Relaxed structures: WMo2S4TeSe

In a sheet of WMo2S4TeSe, every W atom was replaced by Nb, Sn or Ta. Each began in the structure of WMo2S4TeSe, and the atoms and the in-plane lattice relaxed within its symmetry.

A sheet of NbMo2S4TeSe, relaxed in PBEsol (VASP):
9
Lattice="8.6231 0.041 0 -0.6034 3.1282 0 0 0 16.7085" pbc="T T F"
Se 4.352 2.462 6.504
S 1.844 0.356 6.633
S 7.392 1.426 6.724
Nb 0.055 0.011 8.237
Mo 2.482 2.101 8.167
Mo 5.515 1.064 8.25
S 1.946 0.375 9.737
S 4.251 2.442 9.721
Te 7.317 1.411 10.33

A sheet of SnMo2S4TeSe, relaxed in PBEsol (VASP):
9
Lattice="9.3631 0.1452 0 -0.6177 3.2025 0 0 0 16.7129" pbc="T T F"
Se 4.736 2.574 6.514
S 2.259 0.436 6.634
S 7.755 1.496 6.869
Sn 0.202 0.039 8.186
Mo 2.876 2.216 8.164
Mo 5.861 1.13 8.256
S 2.293 0.442 9.699
S 4.622 2.552 9.726
Te 7.705 1.486 10.274

A sheet of TaMo2S4TeSe, relaxed in PBEsol (VASP):
9
Lattice="8.6272 0.0405 0 -0.6039 3.1307 0 0 0 16.7085" pbc="T T F"
Se 4.352 2.463 6.507
S 1.848 0.356 6.631
S 7.396 1.427 6.727
Ta 0.063 0.012 8.227
Mo 2.485 2.103 8.169
Mo 5.509 1.063 8.255
S 1.943 0.375 9.739
S 4.249 2.443 9.727
Te 7.325 1.413 10.321
